Relaxed structures: CoAgCu2

The amount of Fe in CoAgCu2 was varied, by putting it in place of one Co atom in cells of 36 and 16 atoms. In each cell the atoms and the lattice relaxed.

CoAgCu2 (P3m1), spin-polarized, relaxed in r2SCAN:
{"group": "P3m1", "cell": {"a": 2.633, "c": 8.656}, "sites": [["Ag", "1a", 0, 0, 0.5017], ["Co", "1b", "1/3", "2/3", 0.2328], ["Cu", "1a", 0, 0, 0.9986], ["Cu", "1c", "2/3", "1/3", 0.7668]]}

CoAgCu2 (P3m1), spin-polarized, relaxed in PBEsol:
{"group": "P3m1", "cell": {"a": 2.617, "c": 8.503}, "sites": [["Ag", "1a", 0, 0, 0.4996], ["Co", "1b", "1/3", "2/3", 0.2333], ["Cu", "1a", 0, 0, 0.0011], ["Cu", "1c", "2/3", "1/3", 0.766]]}

Fe substituting for Co in CoAgCu2 (P3m1), 11.1% Fe, spin-polarized, relaxed in r2SCAN:
{"group": "R3m", "cell": {"a": 7.901, "c": 26.021}, "sites": [["Ag", "9b", 0.1108, 0.5554, 0.7224], ["Ag", "9b", 0.111, 0.2221, 0.3903], ["Ag", "9b", 0.1111, 0.5555, 0.3891], ["Co", "3a", 0, 0, 0.3002], ["Co", "3a", 0, 0, 0.633], ["Co", "18c", 0.0008, 0.3395, 0.9666], ["Cu", "9b", 0.1099, 0.5549, 0.5551], ["Cu", "9b", 0.1103, 0.5552, 0.222], ["Cu", "9b", 0.1106, 0.2211, 0.2214], ["Cu", "9b", 0.2218, 0.1109, 0.8112], ["Cu", "9b", 0.2219, 0.111, 0.144], ["Cu", "9b", 0.2222, 0.1111, 0.478], ["Fe", "3a", 0, 0, 0.9665]]}

Fe substituting for Co in CoAgCu2 (P3m1), 11.1% Fe, spin-polarized, relaxed in PBEsol:
{"group": "R3m", "cell": {"a": 7.842, "c": 25.615}, "sites": [["Ag", "9b", 0.1107, 0.5554, 0.7223], ["Ag", "9b", 0.1111, 0.5555, 0.3883], ["Ag", "9b", 0.1111, 0.2221, 0.3891], ["Co", "3a", 0, 0, 0.3], ["Co", "3a", 0, 0, 0.6333], ["Co", "18c", 0.0009, 0.3361, 0.9667], ["Cu", "9b", 0.1098, 0.5549, 0.5557], ["Cu", "9b", 0.1103, 0.5551, 0.2229], ["Cu", "9b", 0.1108, 0.2217, 0.2224], ["Cu", "9b", 0.2218, 0.1109, 0.4778], ["Cu", "9b", 0.2219, 0.111, 0.8108], ["Cu", "9b", 0.222, 0.111, 0.1439], ["Fe", "3a", 0, 0, 0.9668]]}

Fe substituting for Co in CoAgCu2 (P3m1), 25% Fe, spin-polarized, relaxed in r2SCAN:
{"group": "P3m1", "cell": {"a": 5.28, "c": 8.659}, "sites": [["Ag", "1b", "1/3", "2/3", 0.4998], ["Ag", "3d", 0.3335, 0.1667, 0.5032], ["Co", "3d", 0.5012, 0.0024, 0.2329], ["Cu", "1b", "1/3", "2/3", 0.9996], ["Cu", "1c", "2/3", "1/3", 0.7668], ["Cu", "3d", 0.167, 0.3339, 0.7669], ["Cu", "3d", 0.3337, 0.1668, 0.9975], ["Fe", "1a", 0, 0, 0.2323]]}

Fe substituting for Co in CoAgCu2 (P3m1), 25% Fe, spin-polarized, relaxed in PBEsol:
{"group": "P3m1", "cell": {"a": 5.244, "c": 8.512}, "sites": [["Ag", "1b", "1/3", "2/3", 0.4963], ["Ag", "3d", 0.3335, 0.1668, 0.5017], ["Co", "3d", 0.5014, 0.0028, 0.233], ["Cu", "1b", "1/3", "2/3", 0.0022], ["Cu", "1c", "2/3", "1/3", 0.7661], ["Cu", "3d", 0.1671, 0.3343, 0.7659], ["Cu", "3d", 0.3333, 0.1666, 0.9997], ["Fe", "1a", 0, 0, 0.2345]]}
